Relaxed structures: AgCuNiSn

One point defect at a time was put into AgCuNiSn: Cu vacancy; Sn vacancy. The perfect cell has 32 atoms. Its lattice was held, and the atoms relaxed.

AgCuNiSn (P21/m), relaxed in r2SCAN:
{"group": "P2_1/m", "cell": {"a": 5.347, "b": 4.345, "c": 5.53, "beta": 110.4}, "sites": [["Ag", "2e", 0.1264, 0.25, 0.889], ["Cu", "2e", 0.3798, 0.75, 0.1815], ["Ni", "2e", 0.1914, 0.25, 0.39], ["Sn", "2e", 0.3225, 0.75, 0.6551]]}

AgCuNiSn (P21/m), relaxed in PBEsol:
{"group": "P2_1/m", "cell": {"a": 5.325, "b": 4.313, "c": 5.481, "beta": 110.43}, "sites": [["Ag", "2e", 0.1266, 0.25, 0.8863], ["Cu", "2e", 0.3786, 0.75, 0.1814], ["Ni", "2e", 0.1915, 0.25, 0.3877], ["Sn", "2e", 0.322, 0.75, 0.6566]]}

A neutral Cu vacancy in AgCuNiSn (P21/m), 32-atom cell, relaxed in r2SCAN:
31
Lattice="-3.1932 4.3452 -5.3258 3.1932 4.3452 5.3258 7.8213 0 -4.3139" pbc="T T T"
Cu 4.768 5.45 -7.756
Sn 4.892 3.259 -6.295
Ni 6.05 5.344 -5.374
Ag 3.212 5.452 -5.395
Ni -1.417 3.259 -4.201
Ag 1.398 3.259 -4.227
Ag 6.991 7.604 -3.926
Ni 4.058 3.259 -3.75
Ag 6.915 3.259 -3.736
Ni 4.053 7.604 -3.739
Sn -0.334 5.512 -3.319
Cu 2.438 1.057 -2.913
Sn 5.172 1.074 -2.889
Sn 5.172 5.443 -2.889
Cu 2.438 5.461 -2.913
Cu 7.961 5.413 -2.43
Cu -0.167 3.259 -1.901
Sn 2.677 3.259 -1.446
Cu 5.431 3.259 -1.402
Sn 2.611 7.604 -1.368
Cu 5.327 7.604 -1.385
Sn 8.324 3.259 -0.892
Ag 0.888 1.075 -0.594
Ag 0.888 5.443 -0.594
Ni 3.75 1.09 -0.535
Ni 3.75 5.428 -0.535
Ag 6.405 5.411 -0.069
Ni 9.243 5.519 -0.048
Ni 1.727 3.259 1.018
Ag 4.602 3.259 1.07
Sn 2.859 5.351 2.007

A neutral Cu vacancy in AgCuNiSn (P21/m), 32-atom cell, relaxed in PBEsol:
31
Lattice="-3.157 4.3134 -5.2972 3.157 4.3134 5.2972 7.7604 0 -4.3073" pbc="T T T"
Cu 4.747 5.415 -7.732
Sn 4.838 3.235 -6.28
Ni 6.016 5.296 -5.361
Ag 3.205 5.412 -5.379
Ni -1.406 3.235 -4.176
Ag 1.378 3.235 -4.2
Ag 6.93 7.548 -3.922
Ni 4.02 3.235 -3.742
Ag 6.848 3.235 -3.729
Ni 4.01 7.548 -3.729
Sn -0.308 5.48 -3.299
Cu 2.433 1.051 -2.912
Sn 5.148 1.062 -2.887
Cu 2.433 5.419 -2.912
Sn 5.148 5.408 -2.887
Cu 7.905 5.368 -2.435
Cu -0.168 3.235 -1.886
Sn 2.649 3.235 -1.439
Cu 5.388 3.235 -1.405
Sn 2.551 7.548 -1.37
Cu 5.256 7.548 -1.374
Sn 8.252 3.235 -0.89
Ag 0.891 1.072 -0.59
Ag 0.891 5.398 -0.59
Ni 3.726 1.072 -0.54
Ni 3.726 5.398 -0.54
Ag 6.362 5.372 -0.082
Ni 9.173 5.487 -0.064
Ni 1.697 3.235 1.007
Ag 4.551 3.235 1.046
Sn 2.849 5.303 1.998

A neutral Sn vacancy in AgCuNiSn (P21/m), 32-atom cell, relaxed in r2SCAN:
31
Lattice="-3.1932 4.3452 -5.3258 3.1932 4.3452 5.3258 7.8213 0 -4.3139" pbc="T T T"
Cu 4.842 5.598 -7.677
Sn 4.99 3.259 -6.355
Ni 6.086 5.379 -5.389
Ag 3.343 5.475 -5.393
Ni -1.321 3.259 -4.229
Ag 1.481 3.259 -4.199
Ag 7.033 7.604 -4.046
Ni 4.16 3.259 -3.763
Ag 6.995 3.259 -3.773
Ni 4.181 7.604 -3.793
Sn -0.294 5.547 -3.288
Cu 2.522 1.069 -2.918
Sn 5.277 1.065 -2.896
Cu 2.522 5.449 -2.918
Sn 5.277 5.453 -2.896
Cu 8.035 5.265 -2.351
Cu -0.073 3.259 -1.919
Sn 2.825 3.259 -1.42
Cu 5.712 3.259 -1.415
Sn 2.679 7.604 -1.397
Cu 5.399 7.604 -1.354
Cu 8.352 3.259 -0.873
Ag 0.956 1.084 -0.559
Ag 0.956 5.434 -0.559
Ni 3.849 1.061 -0.524
Ni 3.849 5.456 -0.524
Ag 6.536 5.388 -0.067
Ni 9.279 5.484 -0.063
Ni 1.78 3.259 1.019
Ag 4.707 3.259 1.03
Sn 2.899 5.316 2.038

A neutral Sn vacancy in AgCuNiSn (P21/m), 32-atom cell, relaxed in PBEsol:
31
Lattice="-3.157 4.3134 -5.2972 3.157 4.3134 5.2972 7.7604 0 -4.3073" pbc="T T T"
Cu 4.816 5.553 -7.657
Sn 4.943 3.235 -6.334
Ni 6.052 5.343 -5.373
Ag 3.329 5.425 -5.378
Ni -1.311 3.235 -4.205
Ag 1.459 3.235 -4.174
Ag 6.98 7.548 -4.031
Ag 6.923 3.235 -3.774
Ni 4.145 7.548 -3.807
Ni 4.118 3.235 -3.748
Sn -0.269 5.518 -3.264
Cu 2.511 1.066 -2.918
Sn 5.246 1.051 -2.89
Cu 2.511 5.404 -2.918
Sn 5.246 5.419 -2.89
Cu 7.973 5.231 -2.36
Cu -0.069 3.235 -1.906
Sn 2.799 3.235 -1.409
Cu 5.683 3.235 -1.416
Sn 2.62 7.548 -1.406
Cu 5.33 7.548 -1.346
Cu 8.287 3.235 -0.887
Ag 0.96 1.08 -0.556
Ag 0.96 5.39 -0.556
Ni 3.819 1.042 -0.521
Ni 3.819 5.428 -0.521
Ag 6.486 5.358 -0.081
Ni 9.209 5.44 -0.075
Ni 1.747 3.235 1.012
Ag 4.658 3.235 1.004
Sn 2.888 5.265 2.033
